Relaxed structures: Pt8PdAl2

Films of Pt8PdAl2 with (001) faces were cut to different thicknesses. Each has the bulk's composition, and bare surfaces. Indices refer to the conventional cell of the ordered crystal (C2/m). The in-plane lattice was held at the bulk's, and all atoms relaxed.

Pt8PdAl2 (C2/m), relaxed in PBEsol:
{"group": "C2/m", "cell": {"a": 13.935, "b": 3.903, "c": 6.218, "beta": 107.06}, "sites": [["Al", "4i", 0.2234, 0.5, 0.6532], ["Pd", "2a", 0, 0, 0], ["Pt", "4i", 0.0469, 0.5, 0.7271], ["Pt", "4i", 0.0991, 0, 0.4642], ["Pt", "4i", 0.1485, 0.5, 0.2135], ["Pt", "4i", 0.1798, 0, 0.9222]]}

The (001) surface of Pt8PdAl2 (C2/m), 5.9 Å film, relaxed in r2SCAN:
11
Lattice="3.9175 0 0 -1.9588 7.0025 0 0 0 18.5194" pbc="T T F"
Pt 1.959 4.567 6.667
Al 1.959 2.023 7.489
Pt 0 6.207 7.497
Pt 0 3.474 8.128
Pt 0 0.763 8.497
Pd 1.959 5.169 9.26
Pt 1.959 2.573 10.023
Pt 0 6.864 10.392
Al 0 1.313 11.031
Pt 0 4.131 11.023
Pt 1.959 5.771 11.852

The (001) surface of Pt8PdAl2 (C2/m), 5.9 Å film, relaxed in PBEsol:
11
Lattice="3.9034 0 0 -1.9516 6.9675 0 0 0 18.5194" pbc="T T F"
Pt 1.952 4.542 6.687
Al 1.952 2.006 7.468
Pt 0 6.167 7.528
Pt 0 3.463 8.154
Pt 0 0.762 8.508
Pd 1.952 5.143 9.26
Pt 1.952 2.556 10.012
Pt 0 6.823 10.366
Pt 0 4.12 10.991
Al 0 1.313 11.052
Pt 1.952 5.744 11.832

The (001) surface of Pt8PdAl2 (C2/m), 11.9 Å film, relaxed in r2SCAN:
22
Lattice="3.9175 0 0 -1.9588 7.0025 0 0 0 24.4642" pbc="T T F"
Pt 1.959 4.69 6.646
Al 1.959 1.951 7.316
Pt 0 6.307 7.547
Pt 0 3.463 7.945
Pt 0 0.824 8.617
Pd 1.959 5.215 9.296
Pt 1.959 2.542 9.75
Pt 0 6.904 10.503
Pt 0 4.012 10.899
Al 0 1.404 11.264
Pt 1.959 5.746 11.995
Pt 1.959 2.759 12.469
Al 1.959 0.098 13.2
Pt 0 4.493 13.565
Pt 0 1.601 13.961
Pt 1.959 5.962 14.714
Pd 1.959 3.29 15.168
Pt 1.959 0.678 15.848
Pt 0 5.042 16.519
Pt 0 2.198 16.917
Al 1.959 6.554 17.148
Pt 1.959 3.815 17.818

The (001) surface of Pt8PdAl2 (C2/m), 11.9 Å film, relaxed in PBEsol:
22
Lattice="3.9034 0 0 -1.9516 6.9675 0 0 0 24.4642" pbc="T T F"
Pt 1.952 4.63 6.69
Al 1.952 1.954 7.32
Pt 0 6.234 7.599
Pt 0 3.462 8.026
Pt 0 0.816 8.617
Pd 1.952 5.179 9.316
Pt 1.952 2.51 9.776
Pt 0 6.843 10.484
Pt 0 3.998 10.904
Al 0 1.384 11.269
Pt 1.952 5.709 11.993
Pt 1.952 2.753 12.471
Al 1.952 0.111 13.195
Pt 0 4.464 13.56
Pt 0 1.619 13.98
Pt 1.952 5.953 14.688
Pd 1.952 3.283 15.148
Pt 1.952 0.678 15.847
Pt 0 5 16.438
Pt 0 2.228 16.865
Al 1.952 6.508 17.144
Pt 1.952 3.832 17.774

The (001) surface of Pt8PdAl2 (C2/m), 17.8 Å film, relaxed in r2SCAN:
33
Lattice="3.9175 0 0 -1.9588 7.0025 0 0 0 30.4089" pbc="T T F"
Pt 1.959 4.689 6.633
Al 1.959 1.96 7.307
Pt 0 6.308 7.524
Pt 0 3.47 7.94
Pt 0 0.824 8.593
Pd 1.959 5.21 9.287
Pt 1.959 2.536 9.745
Pt 0 6.888 10.473
Pt 0 4.022 10.903
Al 0 1.407 11.218
Pt 1.959 5.755 12.013
Pt 1.959 2.8 12.454
Al 1.959 0.095 13.102
Pt 0 4.51 13.59
Pt 0 1.608 13.88
Pt 1.959 5.985 14.77
Pd 1.959 3.336 15.204
Pt 1.959 0.686 15.639
Pt 0 5.063 16.528
Pt 0 2.162 16.819
Al 1.959 6.576 17.307
Pt 1.959 3.871 17.954
Pt 1.959 0.917 18.395
Al 0 5.264 19.191
Pt 0 2.649 19.505
Pt 1.959 6.786 19.936
Pt 1.959 4.135 20.664
Pd 1.959 1.462 21.122
Pt 0 5.848 21.816
Pt 0 3.201 22.469
Pt 0 0.363 22.885
Al 1.959 4.711 23.102
Pt 1.959 1.982 23.775

The (001) surface of Pt8PdAl2 (C2/m), 17.8 Å film, relaxed in PBEsol:
33
Lattice="3.9034 0 0 -1.9516 6.9675 0 0 0 30.4089" pbc="T T F"
Pt 1.952 4.628 6.697
Al 1.952 1.961 7.33
Pt 0 6.235 7.597
Pt 0 3.467 8.04
Pt 0 0.815 8.618
Pd 1.952 5.173 9.325
Pt 1.952 2.503 9.789
Pt 0 6.829 10.475
Pt 0 4.004 10.924
Al 0 1.386 11.247
Pt 1.952 5.712 12.026
Pt 1.952 2.793 12.477
Al 1.952 0.097 13.116
Pt 0 4.471 13.601
Pt 0 1.616 13.914
Pt 1.952 5.96 14.755
Pd 1.952 3.319 15.204
Pt 1.952 0.678 15.654
Pt 0 5.021 16.495
Pt 0 2.167 16.808
Al 1.952 6.541 17.292
Pt 1.952 3.845 17.932
Pt 1.952 0.926 18.383
Al 0 5.252 19.161
Pt 0 2.634 19.485
Pt 1.952 6.777 19.934
Pt 1.952 4.135 20.62
Pd 1.952 1.464 21.084
Pt 0 5.823 21.791
Pt 0 3.171 22.369
Pt 0 0.403 22.812
Al 1.952 4.677 23.079
Pt 1.952 2.01 23.712
